Relaxed structures: Cs2LiYCl6

In Cs2LiYCl6, every Y atom was replaced by In, La or Bi. Each began in the structure of Cs2LiYCl6, and the atoms and the lattice relaxed within its symmetry.

Cs2LiLaCl6 (Fm-3m), held on the lattice of Cs2LiYCl6, relaxed in PBEsol (VASP):
{"group": "Fm-3m", "cell": {"a": 10.356}, "sites": [["Cl", "24e", 0, 0, 0.2618], ["Cs", "8c", 0.25, 0.25, 0.25], ["La", "4a", 0, 0, 0], ["Li", "4b", 0, 0, 0.5]]}
